Monoclinic Cr2SO4F2 from first principles

The starting structure is that of Pb2SO4F2 (C2/c), with Pb replaced by Cr.

VASP relaxed the atoms and the lattice in PBE+U, with PBE PAW potentials (O, F, S, Cr_pv), a 520 eV cutoff, Gaussian smearing of 0.05 eV, U = 3.7 eV on Cr d and 5×5×3 k-points along the computed cell's own vectors. r2SCAN was run once at that geometry, with no U, from the same starting spins. Its potential for Cr has the 3p shell in the core. The spins are collinear and spin–orbit coupling is left out, so no moment has an orbital part. An atom's moment is the part within a sphere round it, so the atoms' moments needn't add up to the cell's. In a test, such moments on V to Ni lay typically 0.2 to 0.4 μB from measured ordered moments. In a test, a search of spin orders like the one below ended with antiparallel spins for three in four known antiferromagnets, and with parallel ones for seven in eight ferromagnets.

Computing times, on virtual CPUs of a shared server
Method | k-points | Work | Runs | Total CPU time
PBE+U (VASP) | 5×5×3 | 1 cell of 18 atoms, relaxed | 8 | 3.9 h
r2SCAN (VASP) | 5×5×3 | 1 cell of 18 atoms, fixed geometry | 1 | 70 min
A total includes any relaxation, mostly from another method's geometry, and further runs for band edges, spin states, other properties or references, whose cells and meshes can differ.

The PBE+U formation energy is against the pure elements, each relaxed by the same method but with no U on Cr. It includes the fitted corrections of Wang et al. (2021) that the Materials Project uses: −0.687 eV for each O, −0.462 eV for each F and −1.999 eV for each Cr. In a test on known compounds, such values lay typically 0.05 eV per atom from measured enthalpies, and over 0.18 in one case of ten. It doesn't show whether the crystal is stable against other compounds.

The crystal is monoclinic (C2/c). Its 18-atom cell in fractional coordinates:
a, b, c = 7.023, 7.023, 8.586 Å; α, β, γ = 114.89°, 114.89°, 37.79°
O 0.0062 0.1986 0.8213
O 0.2846 0.7152 0.6071
O 0.2848 0.7154 0.8929
O 0.8014 0.9938 0.6787
O 0.9938 0.8014 0.1787
O 0.1986 0.0062 0.3213
O 0.7152 0.2846 0.1071
O 0.7154 0.2848 0.3929
F 0.6301 0.8695 0.8445
F 0.1305 0.3699 0.6555
F 0.3699 0.1305 0.1555
F 0.8695 0.6301 0.3445
S 0.9211 0.0789 0.25
S 0.0789 0.9211 0.75
Cr 0.5679 0.7063 0.1294
Cr 0.4321 0.2937 0.8706
Cr 0.2937 0.4321 0.3706
Cr 0.7063 0.5679 0.6294

Spin moments in μB, in the same order of atoms:
PBE+U: 0.02 0.00 0.00 −0.02 −0.02 0.02 0.00 0.00 0.00 0.00 0.00 0.00 0.00 0.00 3.77 −3.77 −3.77 3.77
r2SCAN: 0.02 0.00 0.00 −0.02 −0.02 0.02 0.00 0.00 0.00 0.00 0.00 0.00 0.00 0.00 3.74 −3.74 −3.74 3.74

Net spin moment of the 18-atom cell: PBE+U gives 0.00 μB, r2SCAN gives 0.00 μB
Formation energy: PBE+U gives −2.200 eV/atom
Volume: PBE+U gives 12.91 Å³ per atom

In PBE+U the state given has antiparallel spins that cancel, and a gap at the computed k-points. Its spins started with sizes of 4 μB on Cr. The crystal was first relaxed from a start with parallel spins, and two other patterns of signs were then tried at that geometry. The lower lay 1 meV per atom of Cr below the first state, so it was relaxed in its turn and is the one given. The first had parallel spins, with a net moment of 16.00 μB for this cell. So small a difference leaves the true order open. The relaxation kept the symmetry of the atoms and their starting spins. Any distortions of under 0.02 Å were then averaged out.